Monoclinic Ag4TeSeS4 from first principles

Ag4TeSeS4 was built from Ag4TeSe5 (I4/m) by replacing 80% of the Se by S in an ordered pattern.

VASP relaxed the cell in r2SCAN, with PBE PAW potentials (S, Se, Ag, Te), a 450 eV cutoff, Gaussian smearing of 0.1 eV. A copy was also relaxed with PBEsol (VASP) and the machine-learned potential PET-OMat-S.

Computing times, on virtual CPUs of a shared Intel Xeon server
Method | k-points | One run
r2SCAN (VASP) | 7×7×7 | 3.1 min on 6 CPUs
PBEsol (VASP) | 7×7×7 | 4.3 min on 2 CPUs
HSE06 (VASP) | 6×6×6 | 54 min on 16 CPUs
PET-OMat-S | n/a | under 1 s on 1 CPU
One run is the wall time to compute the 10-atom cell from scratch, at fixed geometry with those k-points, plus any analysis of its bands, orbitals and charges, which differs between methods. HSE06 (VASP) takes its exact exchange from every second k-point along each axis.

A machine-learned potential finds that this structure, once disturbed, distorts and gains at least 5 meV per atom. The formation energy's elemental references include the S8 molecule. Optical values are for the mean permittivity over polarisations, from direct transitions, broadened by 0.1 eV or more, and lack excitons, local fields and phonons. They have a k-mesh of their own (10×10×10), which can leave them a few per cent off. Free electrons have Gaussian fillings of 0.2 eV here, and an assumed damping of 0.1 eV. In tests on known metals, the reflectance of orange or red light was typically 5 points off, but up to 30 in coloured ones such as copper and gold. In tests on known crystals, the index and extinction at 193 nm were typically 0.1 off, and at times 0.6.

Monoclinic, Cm (No. 8), with a = 12.202 Å, b = 5.327 Å, c = 8.644 Å, β = 134.8°
S 2a (0.5054, 0, 0.006), 2a (0.9158, 0, 0.205), 2a (0.2892, 0, 0.378), 2a (0.7058, 0, 0.627)
Se 2a (0.0855, 0, 0.776)
Ag 2a (0.2076, 0, 0.598), 2a (0.7900, 0, 0.392), 2a (0.6017, 0, 0.808), 2a (0.4023, 0, 0.206)
Te 2a (0.9967, 0, 0.004)

Property | r2SCAN | PBEsol | PET-OMat-S
Formation energy (eV/atom) | −0.049 | −0.031 | 0.015
Volume per atom (Å³) | 19.94 | 18.97 | 20.28
Reflectance at 589 nm (%) | 34.8 | 52.6 | n/a
Refractive index at 589 nm | 2.81 | 2.90 | n/a
Extinction coefficient at 193 nm | 1.68 | 1.70 | n/a
Bulk modulus (GPa) | n/a | n/a | 61

It has no band gap in r2SCAN, and the states at the Fermi level are mainly S p and Ag d. It has none in HSE06 either.

At 0 K, PET-OMat-S finds it unstable, with imaginary vibration in a supercell of 80 atoms (down to 74i cm⁻¹).